Relaxed structures: YNbO4

In YNbO4, every Y atom was replaced by Ti, La or Lu. Each began in the structure of YNbO4, and the atoms and the lattice relaxed within its symmetry.

TiNbO4 (P21), spin-polarized, relaxed in PBE (VASP):
{"group": "P2_1", "cell": {"a": 4.979, "b": 4.979, "c": 5.186, "beta": 101.71}, "sites": [["Nb", "2a", 0.2824, 0.4456, 0.4552], ["O", "2a", 0.0633, 0.1736, 0.603], ["O", "2a", 0.0663, 0.3255, 0.1006], ["O", "2a", 0.4351, 0.7477, 0.7282], ["O", "2a", 0.4422, 0.7556, 0.2278], ["Ti", "2a", 0.2767, 0.0519, 0.9594]]}

LaNbO4 (Pmc21), relaxed in PBE (VASP):
{"group": "Pmc2_1", "cell": {"a": 5.483, "b": 5.583, "c": 5.497}, "sites": [["La", "2a", 0, 0.2332, 0.0001], ["Nb", "2b", 0.5, 0.3262, 0.585], ["O", "4c", 0.2553, 0.0982, 0.6533], ["O", "4c", 0.2793, 0.4595, 0.3041]]}

LuNbO4 (P21), relaxed in PBE (VASP):
{"group": "P2_1", "cell": {"a": 5.195, "b": 5.191, "c": 5.398, "beta": 98.95}, "sites": [["Lu", "2a", 0.2754, 0.025, 0.9597], ["Nb", "2a", 0.2824, 0.4382, 0.4617], ["O", "2a", 0.0457, 0.2037, 0.5801], ["O", "2a", 0.111, 0.3627, 0.1184], ["O", "2a", 0.438, 0.7252, 0.7051], ["O", "2a", 0.4606, 0.7451, 0.2566]]}

LaNbO4 (P21), held on the lattice of YNbO4, relaxed in PBE (VASP):
{"group": "P2_1", "cell": {"a": 5.243, "b": 5.221, "c": 5.427, "beta": 98.31}, "sites": [["La", "2a", 0.2612, 0.9814, 0.969], ["Nb", "2a", 0.2818, 0.4642, 0.4567], ["O", "2a", 0.0234, 0.1638, 0.5109], ["O", "2a", 0.1692, 0.4488, 0.0873], ["O", "2a", 0.4611, 0.7076, 0.7065], ["O", "2a", 0.4926, 0.2343, 0.7101]]}
